Relaxed structures: CdGeAs2

Superlattices of CdGeAs2 and MgGeAs2 were built with (001) interfaces. Each has n planes of Cd and then n of Mg, and n was varied. Indices refer to the conventional cell of the ordered crystal (I-42d). Each stands free: its atoms and lattice relaxed, so the two kinds of layer share one in-plane lattice. The two pure crystals are given unstrained, in the same structure.

CdGeAs2 (I-42d), relaxed in PBE+D3(BJ) (CP2K):
{"group": "I-42d", "cell": {"a": 5.998, "c": 11.34}, "sites": [["As", "8d", 0.2239, 0.75, 0.125], ["Cd", "4b", 0, 0, 0.5], ["Ge", "4a", 0, 0, 0]]}

MgCdGe2As4 (I-4), 1 + 1 superlattice, relaxed in PBE (GPAW):
{"group": "I-4", "cell": {"a": 6.027, "c": 11.384}, "sites": [["As", "8g", 0.2255, 0.7529, 0.8734], ["Cd", "2b", 0, 0, 0.5], ["Ge", "2a", 0, 0, 0], ["Ge", "2d", 0, 0.5, 0.75], ["Mg", "2c", 0, 0.5, 0.25]]}

MgCdGe2As4 (I-4), 1 + 1 superlattice, relaxed in SCAN (VASP):
{"group": "I-4", "cell": {"a": 5.953, "c": 11.223}, "sites": [["As", "8g", 0.2246, 0.7531, 0.8733], ["Cd", "2b", 0, 0, 0.5], ["Ge", "2a", 0, 0, 0], ["Ge", "2d", 0, 0.5, 0.75], ["Mg", "2c", 0, 0.5, 0.25]]}

MgCdGe2As4 (I-4), 1 + 1 superlattice, relaxed in PBE+D3(BJ) (CP2K):
{"group": "I-4", "cell": {"a": 5.98, "c": 11.248}, "sites": [["As", "8g", 0.2255, 0.7529, 0.8735], ["Cd", "2b", 0, 0, 0.5], ["Ge", "2a", 0, 0, 0], ["Ge", "2d", 0, 0.5, 0.75], ["Mg", "2c", 0, 0.5, 0.25]]}

MgCdGe2As4 (P2221), 2 + 2 superlattice, relaxed in PBE (GPAW):
{"group": "P222_1", "cell": {"a": 6.02, "b": 11.383, "c": 6.037}, "sites": [["As", "2a", 0.2266, 0, 0.5], ["As", "2b", 0.2744, 0.5, 0.5], ["As", "4e", 0.2459, 0.2528, 0.0253], ["Cd", "2d", 0.5, 0.1286, 0.75], ["Ge", "2c", 0, 0.125, 0.25], ["Ge", "2d", 0.5, 0.3756, 0.25], ["Mg", "2c", 0, 0.3772, 0.75]]}

MgCdGe2As4 (P2221), 2 + 2 superlattice, relaxed in PBE+D3(BJ) (CP2K):
{"group": "P222_1", "cell": {"a": 5.978, "b": 11.243, "c": 5.986}, "sites": [["As", "2a", 0.2261, 0, 0.5], ["As", "2b", 0.2751, 0.5, 0.5], ["As", "4e", 0.2457, 0.2528, 0.0248], ["Cd", "2d", 0.5, 0.1282, 0.75], ["Ge", "2c", 0, 0.1252, 0.25], ["Ge", "2d", 0.5, 0.3753, 0.25], ["Mg", "2c", 0, 0.3783, 0.75]]}

MgGeAs2 (I-42d), relaxed in PBE+D3(BJ) (CP2K):
{"group": "I-42d", "cell": {"a": 5.969, "c": 11.153}, "sites": [["As", "8d", 0.2274, 0.75, 0.125], ["Ge", "4a", 0, 0, 0], ["Mg", "4b", 0, 0, 0.5]]}
